Relaxed structures: Ba2WAgO6

In Ba2WAgO6, every Ag atom was replaced by Cu or Au. Each began in the structure of Ba2WAgO6, and the atoms and the lattice relaxed within its symmetry.

Ba2WAgO6 (C2/m), relaxed in PBEsol (VASP):
{"group": "C2/m", "cell": {"a": 10.479, "b": 5.679, "c": 5.744, "beta": 122.8}, "sites": [["Ag", "2a", 0, 0, 0], ["Ba", "4i", 0.2498, 0, 0.7428], ["O", "4i", 0.2144, 0.5, 0.767], ["O", "8j", 0.0292, 0.2609, 0.2943], ["W", "2d", 0, 0.5, 0.5]]}

Ba2WCuO6 (I4/mmm), spin-polarized, relaxed in r2SCAN (VASP):
{"group": "I4/mmm", "cell": {"a": 5.556, "c": 8.759}, "sites": [["Ba", "4d", 0, 0.5, 0.25], ["Cu", "2a", 0, 0, 0], ["O", "4e", 0, 0, 0.2808], ["O", "8h", 0.2466, 0.2466, 0.5], ["W", "2b", 0, 0, 0.5]]}

Ba2WAuO6 (C2/m), unstable to distortion according to a learned potential, relaxed in PBEsol (VASP):
{"group": "C2/m", "cell": {"a": 10.779, "b": 5.562, "c": 5.613, "beta": 117.4}, "sites": [["Au", "2a", 0, 0, 0], ["Ba", "4i", 0.2424, 0, 0.7296], ["O", "4i", 0.1918, 0.5, 0.7641], ["O", "8j", 0.0476, 0.2552, 0.3095], ["W", "2d", 0, 0.5, 0.5]]}
